Tetragonal WMo5Pt2 from first principles

This crystal was modelled from NbMo5Pt2 (P-4m2; itself made from Mo3Pt by substitution) by replacing Nb by W.

Structure relaxed by r2SCAN in our DFT code. Relaxed separately: PBEsol (our DFT code) and the machine-learned potential PET-OMat-S.

Computing times, on virtual CPUs of a shared Intel Xeon (Granite Rapids) server
Method | k-points | One run
r2SCAN (our DFT code) | 7×7×7 | 2.2 min on 1 CPU
r2SCAN (VASP) | 7×7×7 | not given
PBEsol (our DFT code) | 7×7×7 | 71 s on 1 CPU
r2SCAN+rVV10 (VASP) | 7×7×7 | not given
PET-OMat-S | n/a | under 1 s on 1 CPU
One run is the wall time to compute the 8-atom cell from scratch, at fixed geometry with those k-points, plus any analysis of its bands, orbitals and charges, which differs between methods.

The density of states is a broadened average over interpolated bands, and can be 20% or more from the value at the Fermi level itself.

{"space_group": "P-4m2 (No. 115)", "abc_angstrom": [4.977, 4.977, 5.008], "angles": [90, 90, 90], "sites": [["W", "1a", 0, 0, 0], ["Mo", "1d", 0, 0, 0.5], ["Mo", "4k", 0.5, 0.2495, 0.2505], ["Pt", "2g", 0, 0.5, 0.2494]]}

At 0 K, PBEsol finds an imaginary vibration in a supercell of 64 atoms, which may only come from too few k-points.

Property | r2SCAN | PBEsol | PET-OMat-S
Formation energy (eV/atom) | −0.091 | −0.116 | −0.104
Volume per atom (Å³) | 15.51 | 15.27 | 15.72
Bulk modulus (GPa) | n/a | 296 | 252
Density of states at E_F (states/eV per atom) | 0.89 | 0.91 | n/a
Shear modulus (GPa) | n/a | 99 | 77
Debye temperature from elasticity (K) | n/a | 355 | 314
Highest phonon at Γ (cm⁻¹) | n/a | 270 | 252

It has no band gap in r2SCAN, and the states at the Fermi level are mainly Mo d.